VCo2NiSi5 (P3m1)

The starting structure is that of CoSi2 (Fm-3m), with 1/3 of the Co replaced by Ni and 1/6 of the Si replaced by V in one ordered arrangement.

Method
The geometry is from r2SCAN (our DFT code, 500 eV cutoff) under symmetry constraints. Values from PBEsol (our DFT code) and the machine-learned potential SevenNet-0 follow a separate relaxation.

Computing times, on virtual CPUs of a shared AMD EPYC server
Method | k-points | One run
r2SCAN (our DFT code) | 9×9×3 | 51 s on 1 CPU
r2SCAN (VASP) | 9×9×3 | not given
PBEsol (our DFT code) | 9×9×3 | 28 s on 1 CPU
r2SCAN+rVV10 (our DFT code) | 9×9×3 | 33 s on 1 CPU
HSE06 (our DFT code) | 9×9×3 | 80 s on 4 CPUs
SevenNet-0 | n/a | under 1 s on 1 CPU
One run is the wall time to compute the 9-atom cell from scratch, at fixed geometry with those k-points, plus any analysis of its bands, orbitals and charges, which differs between methods.

The properties listed below are for a state with no moment on Co or Ni. The density of states is a broadened average over interpolated bands, and can be 20% or more from the value at the Fermi level itself.

Structure
Trigonal, P3m1 (No. 156), with a = 3.766 Å, c = 9.404 Å
Si 1a (0, 0, 0.744), 1c (2/3, 1/3, 0.912), 1c (2/3, 1/3, 0.423), 1b (1/3, 2/3, 0.579), 1a (0, 0, 0.255)
V 1b (1/3, 2/3, 0.087)
Co 1c (2/3, 1/3, 0.669), 1b (1/3, 2/3, 0.331)
Ni 1a (0, 0, 0.000)

Properties
Formation energy (eV/atom): r2SCAN gives −0.408, PBEsol gives −0.522, SevenNet-0 gives −0.453
Volume per atom (Å³): r2SCAN gives 12.83, PBEsol gives 12.78, SevenNet-0 gives 13.11
Bulk modulus (GPa): PBEsol gives 190, SevenNet-0 gives 190
Density of states at E_F (states/eV per atom): r2SCAN gives 0.23, PBEsol gives 0.25
Shear modulus (GPa): PBEsol gives 80, SevenNet-0 gives 21
Debye temperature from elasticity (K): PBEsol gives 554, SevenNet-0 gives 289
Highest phonon at Γ (cm⁻¹): PBEsol gives 391, SevenNet-0 gives 368

It has no band gap in r2SCAN. It has none in HSE06 either.

Stability
At 0 K, PBEsol finds no imaginary vibration at the zone centre.